Relaxed structures: Ga2TeSe

Sheets with different numbers of (100) layers were taken from layered Ga2TeSe, stacked as in the bulk. Indices refer to the conventional cell of the ordered crystal (Pnma). On the hexagonal axes of the simpler crystal in which Se and Te aren't told apart, (100) is of the type {0001}. Each sheet stands free in vacuum, and its atoms and in-plane lattice relaxed.

Ga2TeSe (Pnma), relaxed in rVV10 (VASP):
{"group": "Pnma", "cell": {"a": 16.785, "b": 4.017, "c": 6.922}, "sites": [["Ga", "4c", 0.1759, 0.75, 0.0718], ["Ga", "4c", 0.1765, 0.25, 0.5604], ["Se", "4c", 0.1094, 0.75, 0.3994], ["Te", "4c", 0.0955, 0.25, 0.8995]]}

Ga2TeSe (Pnma), relaxed in r2SCAN+D3(BJ) (our DFT code):
{"group": "Pnma", "cell": {"a": 16.84, "b": 3.921, "c": 6.758}, "sites": [["Ga", "4c", 0.1777, 0.75, 0.0719], ["Ga", "4c", 0.1782, 0.25, 0.56], ["Se", "4c", 0.1134, 0.75, 0.3993], ["Te", "4c", 0.0993, 0.25, 0.8995]]}

Ga2TeSe (Pnma), relaxed in PBEsol+D3 (GPAW):
{"group": "Pnma", "cell": {"a": 16.26, "b": 3.899, "c": 6.726}, "sites": [["Ga", "4c", 0.1756, 0.75, 0.0752], ["Ga", "4c", 0.1758, 0.25, 0.5634], ["Se", "4c", 0.107, 0.75, 0.4031], ["Te", "4c", 0.0939, 0.25, 0.9025]]}

Ga2TeSe (Pnma), relaxed in LDA (CP2K):
{"group": "Pnma", "cell": {"a": 16.563, "b": 3.889, "c": 6.701}, "sites": [["Ga", "4c", 0.1773, 0.75, 0.0704], ["Ga", "4c", 0.1775, 0.25, 0.5585], ["Se", "4c", 0.1111, 0.75, 0.3977], ["Te", "4c", 0.097, 0.25, 0.8982]]}

A sheet of Ga2TeSe (Pnma), 1 layer, relaxed in HSE06+D3 (VASP):
8
Lattice="6.7695 0 0 0 3.9262 0 0 0 18.1746" pbc="T T F"
Te 6.091 0.982 6.527
Se 2.701 2.945 6.783
Ga 3.793 0.982 7.867
Ga 0.483 2.945 7.859
Ga 3.868 0.982 10.316
Ga 0.408 2.945 10.307
Se 6.085 0.982 11.392
Te 2.707 2.945 11.648

A sheet of Ga2TeSe (Pnma), 1 layer, relaxed in rVV10 (VASP):
8
Lattice="6.9009 0 0 0 4.0108 0 0 0 18.1746" pbc="T T F"
Te 6.21 1.003 6.479
Se 2.753 3.008 6.736
Ga 0.49 3.008 7.84
Ga 3.869 1.003 7.856
Ga 3.94 1.003 10.335
Ga 0.418 3.008 10.319
Se 6.204 1.003 11.439
Te 2.76 3.008 11.695

A sheet of Ga2TeSe (Pnma), 1 layer, relaxed in r2SCAN+D3(BJ) (our DFT code):
8
Lattice="6.7543 0 0 0 3.9236 0 0 0 18.1746" pbc="T T F"
Te 6.079 0.981 6.539
Se 2.694 2.943 6.793
Ga 3.784 0.981 7.877
Ga 0.482 2.943 7.869
Ga 3.859 0.981 10.306
Ga 0.407 2.943 10.297
Se 6.071 0.981 11.382
Te 2.702 2.943 11.636

A sheet of Ga2TeSe (Pnma), 1 layer, relaxed in PBEsol+D3 (GPAW):
8
Lattice="6.7132 0 0 0 3.8985 0 0 0 18.1746" pbc="T T F"
Te 6.044 0.975 6.533
Se 2.677 2.924 6.769
Ga 3.763 0.975 7.875
Ga 0.476 2.924 7.88
Ga 3.832 0.975 10.295
Ga 0.406 2.924 10.299
Se 6.034 0.975 11.406
Te 2.687 2.924 11.642

A sheet of Ga2TeSe (Pnma), 1 layer, relaxed in LDA (CP2K):
8
Lattice="6.6834 0 0 0 3.8836 0 0 0 18.1746" pbc="T T F"
Te 6.017 0.971 6.549
Se 2.665 2.913 6.79
Ga 3.743 0.971 7.885
Ga 0.477 2.913 7.886
Ga 3.818 0.971 10.288
Ga 0.401 2.913 10.29
Se 6.006 0.971 11.385
Te 2.676 2.913 11.626

A sheet of Ga2TeSe (Pnma), 2 layers, relaxed in HSE06+D3 (VASP):
16
Lattice="6.7593 0 0 0 3.9191 0 0 0 26.5555" pbc="T T F"
Te 6.103 0.98 6.409
Se 2.713 2.939 6.676
Ga 3.811 0.98 7.755
Ga 0.496 2.939 7.75
Ga 3.889 0.98 10.202
Ga 0.42 2.939 10.199
Se 6.097 0.98 11.295
Te 2.719 2.939 11.526
Te 4.04 0.98 15.029
Se 0.663 2.939 15.261
Ga 6.339 0.98 16.357
Ga 2.871 2.939 16.353
Ga 6.263 0.98 18.805
Ga 2.948 2.939 18.801
Se 4.046 0.98 19.879
Te 0.656 2.939 20.147

A sheet of Ga2TeSe (Pnma), 2 layers, relaxed in rVV10 (VASP):
16
Lattice="6.9084 0 0 0 4.0128 0 0 0 26.5555" pbc="T T F"
Te 6.233 1.003 6.449
Se 2.765 3.01 6.723
Ga 3.893 1.003 7.828
Ga 0.495 3.01 7.819
Ga 3.969 1.003 10.307
Ga 0.422 3.01 10.3
Se 6.226 1.003 11.437
Te 2.77 3.01 11.654
Te 4.138 1.003 14.902
Se 0.682 3.01 15.119
Ga 2.94 3.01 16.249
Ga 6.487 1.003 16.256
Ga 6.413 1.003 18.736
Ga 3.015 3.01 18.727
Se 4.143 1.003 19.833
Te 0.675 3.01 20.106

A sheet of Ga2TeSe (Pnma), 2 layers, relaxed in r2SCAN+D3(BJ) (our DFT code):
16
Lattice="6.7554 0 0 0 3.9219 0 0 0 26.5555" pbc="T T F"
Te 6.094 0.98 6.513
Se 2.705 2.941 6.785
Ga 3.804 0.98 7.861
Ga 0.487 2.941 7.852
Ga 3.883 0.98 10.287
Ga 0.411 2.941 10.28
Se 6.089 0.98 11.38
Te 2.71 2.941 11.601
Te 4.045 0.98 14.955
Se 0.666 2.941 15.175
Ga 6.344 0.98 16.275
Ga 2.872 2.941 16.268
Ga 6.269 0.98 18.704
Ga 2.951 2.941 18.695
Se 4.05 0.98 19.77
Te 0.662 2.941 20.042

A sheet of Ga2TeSe (Pnma), 2 layers, relaxed in PBEsol+D3 (GPAW):
16
Lattice="6.7185 0 0 0 3.8983 0 0 0 26.5555" pbc="T T F"
Te 6.088 0.975 6.638
Se 2.714 2.924 6.912
Ga 3.818 0.975 8
Ga 0.498 2.924 7.999
Ga 3.896 0.975 10.418
Ga 0.428 2.924 10.42
Se 6.087 0.975 11.555
Te 2.72 2.924 11.734
Te 3.999 0.975 14.822
Se 0.632 2.924 15.001
Ga 6.29 0.975 16.135
Ga 2.822 2.924 16.138
Ga 6.22 0.975 18.556
Ga 2.901 2.924 18.555
Se 4.005 0.975 19.643
Te 0.631 2.924 19.918

A sheet of Ga2TeSe (Pnma), 2 layers, relaxed in LDA (CP2K):
16
Lattice="6.6946 0 0 0 3.8876 0 0 0 26.5555" pbc="T T F"
Te 6.024 0.972 6.607
Se 2.664 2.916 6.864
Ga 3.751 0.972 7.949
Ga 0.468 2.916 7.949
Ga 3.83 0.972 10.353
Ga 0.391 2.916 10.353
Se 6.017 0.972 11.462
Te 2.671 2.916 11.678
Te 4.024 0.972 14.878
Se 0.678 2.916 15.094
Ga 6.304 0.972 16.202
Ga 2.864 2.916 16.202
Ga 6.227 0.972 18.607
Ga 2.943 2.916 18.606
Se 4.031 0.972 19.692
Te 0.671 2.916 19.948
